Relaxed structures: ZnSnO3

In ZnSnO3, one Sn atom in 8 was replaced by P, Ru or Pd. All runs used one cell of 40 atoms, in which the atoms and the lattice relaxed.

P substituting for Sn in ZnSnO3 (R3c), 1 in 8, relaxed in r2SCAN:
{"group": "R3", "cell": {"a": 10.473, "c": 13.957}, "sites": [["O", "9b", 0.0125, 0.8663, 0.7258], ["O", "9b", 0.0128, 0.1771, 0.2104], ["O", "9b", 0.0187, 0.3402, 0.7098], ["O", "9b", 0.0209, 0.6804, 0.2171], ["O", "9b", 0.1385, 0.004, 0.8723], ["O", "9b", 0.1545, 0.154, 0.3806], ["O", "9b", 0.1592, 0.6827, 0.7127], ["O", "9b", 0.161, 0.4823, 0.2137], ["P", "3a", 0, 0, 0.7838], ["Sn", "3a", 0, 0, 0.2818], ["Sn", "9b", 0.0001, 0.4996, 0.7825], ["Sn", "9b", 0.1661, 0.3399, 0.6108], ["Zn", "3a", 0, 0, 0.4993], ["Zn", "3a", 0, 0, 0.9996], ["Zn", "9b", 0.0055, 0.5044, 0.4975], ["Zn", "9b", 0.17, 0.8251, 0.3367]]}

P substituting for Sn in ZnSnO3 (R3c), 1 in 8, relaxed in PBEsol:
{"group": "R3", "cell": {"a": 10.484, "c": 13.949}, "sites": [["O", "9b", 0.0013, 0.8467, 0.3811], ["O", "9b", 0.0124, 0.8656, 0.726], ["O", "9b", 0.0125, 0.1783, 0.211], ["O", "9b", 0.0187, 0.3389, 0.7102], ["O", "9b", 0.0203, 0.6815, 0.2175], ["O", "9b", 0.1372, 0.0029, 0.8725], ["O", "9b", 0.1606, 0.6837, 0.7131], ["O", "9b", 0.1626, 0.4826, 0.2143], ["P", "3a", 0, 0, 0.7845], ["Sn", "3a", 0, 0, 0.2811], ["Sn", "9b", 0.1662, 0.3333, 0.1152], ["Sn", "9b", 0.1662, 0.3398, 0.61], ["Zn", "3a", 0, 0, 0.4985], ["Zn", "3a", 0, 0, 0.9999], ["Zn", "9b", 0.0055, 0.5043, 0.4964], ["Zn", "9b", 0.1703, 0.8247, 0.3362]]}

P substituting for Sn in ZnSnO3 (R3c), 1 in 8, relaxed in HSE06:
{"group": "R3", "cell": {"a": 10.46, "c": 13.983}, "sites": [["O", "9b", 0.0125, 0.8669, 0.7275], ["O", "9b", 0.0129, 0.1764, 0.2095], ["O", "9b", 0.0194, 0.3413, 0.7089], ["O", "9b", 0.0224, 0.6799, 0.2173], ["O", "9b", 0.1377, 0.0043, 0.8724], ["O", "9b", 0.1551, 0.1535, 0.3804], ["O", "9b", 0.1576, 0.6822, 0.7124], ["O", "9b", 0.1591, 0.4821, 0.2133], ["P", "3a", 0, 0, 0.7858], ["Sn", "3a", 0, 0, 0.2817], ["Sn", "9b", 0.1658, 0.3336, 0.1161], ["Sn", "9b", 0.1663, 0.3413, 0.6105], ["Zn", "3a", 0, 0, 0.0015], ["Zn", "3a", 0, 0, 0.4989], ["Zn", "9b", 0.0057, 0.5056, 0.4968], ["Zn", "9b", 0.1702, 0.8243, 0.3371]]}

Ru substituting for Sn in ZnSnO3 (R3c), 1 in 8, spin-polarized, relaxed in r2SCAN:
{"group": "R3", "cell": {"a": 10.515, "c": 13.972}, "sites": [["O", "9b", 0.0166, 0.1781, 0.2126], ["O", "9b", 0.0174, 0.8452, 0.7134], ["O", "9b", 0.0175, 0.6785, 0.2131], ["O", "9b", 0.0186, 0.3403, 0.7124], ["O", "9b", 0.1538, 0.0077, 0.8779], ["O", "9b", 0.155, 0.1499, 0.3798], ["O", "9b", 0.1603, 0.6789, 0.7122], ["O", "9b", 0.1606, 0.4817, 0.2127], ["Ru", "3a", 0, 0, 0.7862], ["Sn", "3a", 0, 0, 0.2825], ["Sn", "9b", 0.0006, 0.5005, 0.7828], ["Sn", "9b", 0.0012, 0.5008, 0.2826], ["Zn", "3a", 0, 0, 0.5013], ["Zn", "3a", 0, 0, 0.9985], ["Zn", "9b", 0.0027, 0.501, 0.5], ["Zn", "9b", 0.168, 0.336, 0.3359]]}

Ru substituting for Sn in ZnSnO3 (R3c), 1 in 8, spin-polarized, relaxed in PBEsol:
{"group": "R3", "cell": {"a": 10.531, "c": 13.954}, "sites": [["O", "9b", 0.0166, 0.6795, 0.2137], ["O", "9b", 0.0166, 0.1795, 0.2133], ["O", "9b", 0.0168, 0.846, 0.7138], ["O", "9b", 0.0185, 0.339, 0.713], ["O", "9b", 0.152, 0.0063, 0.8776], ["O", "9b", 0.1537, 0.1508, 0.3805], ["O", "9b", 0.162, 0.6804, 0.7128], ["O", "9b", 0.1623, 0.4818, 0.2134], ["Ru", "3a", 0, 0, 0.7859], ["Sn", "3a", 0, 0, 0.282], ["Sn", "9b", 0.0005, 0.5008, 0.782], ["Sn", "9b", 0.0012, 0.5007, 0.2817], ["Zn", "3a", 0, 0, 0.5007], ["Zn", "3a", 0, 0, 0.9979], ["Zn", "9b", 0.0023, 0.5003, 0.4992], ["Zn", "9b", 0.1683, 0.3366, 0.335]]}

Pd substituting for Sn in ZnSnO3 (R3c), 1 in 8, relaxed in r2SCAN:
{"group": "R3", "cell": {"a": 10.517, "c": 13.96}, "sites": [["O", "9b", 0.0154, 0.1775, 0.2113], ["O", "9b", 0.0177, 0.3407, 0.7107], ["O", "9b", 0.0181, 0.842, 0.7163], ["O", "9b", 0.0198, 0.6803, 0.2143], ["O", "9b", 0.153, 0.0057, 0.8791], ["O", "9b", 0.1547, 0.1495, 0.3795], ["O", "9b", 0.1599, 0.6792, 0.7122], ["O", "9b", 0.1607, 0.4823, 0.2124], ["Pd", "3a", 0, 0, 0.7882], ["Sn", "3a", 0, 0, 0.2815], ["Sn", "9b", 0.0005, 0.4999, 0.7825], ["Sn", "9b", 0.0021, 0.5013, 0.2825], ["Zn", "3a", 0, 0, 0.4998], ["Zn", "3a", 0, 0, 0.9979], ["Zn", "9b", 0.0029, 0.5031, 0.4989], ["Zn", "9b", 0.1675, 0.8313, 0.3359]]}

Pd substituting for Sn in ZnSnO3 (R3c), 1 in 8, relaxed in PBEsol:
{"group": "R3", "cell": {"a": 10.53, "c": 13.942}, "sites": [["O", "9b", 0.0149, 0.1786, 0.2117], ["O", "9b", 0.0171, 0.3393, 0.7109], ["O", "9b", 0.018, 0.8419, 0.7172], ["O", "9b", 0.0195, 0.6816, 0.2151], ["O", "9b", 0.1514, 0.0044, 0.8792], ["O", "9b", 0.1535, 0.15, 0.3801], ["O", "9b", 0.1614, 0.6806, 0.7128], ["O", "9b", 0.1625, 0.4826, 0.2129], ["Pd", "3a", 0, 0, 0.7881], ["Sn", "3a", 0, 0, 0.2807], ["Sn", "9b", 0.0004, 0.4999, 0.7817], ["Sn", "9b", 0.0022, 0.5013, 0.2817], ["Zn", "3a", 0, 0, 0.4989], ["Zn", "3a", 0, 0, 0.9974], ["Zn", "9b", 0.0029, 0.503, 0.4981], ["Zn", "9b", 0.1675, 0.8306, 0.3351]]}

Pd substituting for Sn in ZnSnO3 (R3c), 1 in 8, relaxed in HSE06:
{"group": "R3", "cell": {"a": 10.501, "c": 13.96}, "sites": [["O", "9b", 0.0157, 0.1768, 0.211], ["O", "9b", 0.0183, 0.3419, 0.7103], ["O", "9b", 0.0189, 0.8446, 0.7164], ["O", "9b", 0.0207, 0.6798, 0.2144], ["O", "9b", 0.153, 0.0075, 0.8782], ["O", "9b", 0.1553, 0.149, 0.3794], ["O", "9b", 0.1587, 0.6787, 0.7121], ["O", "9b", 0.1593, 0.4817, 0.2121], ["Pd", "3a", 0, 0, 0.7888], ["Sn", "3a", 0, 0, 0.2818], ["Sn", "9b", 0.0005, 0.4998, 0.7828], ["Sn", "9b", 0.002, 0.5012, 0.2829], ["Zn", "3a", 0, 0, 0.4999], ["Zn", "3a", 0, 0, 0.9986], ["Zn", "9b", 0.0034, 0.5035, 0.4991], ["Zn", "9b", 0.1676, 0.831, 0.3364]]}
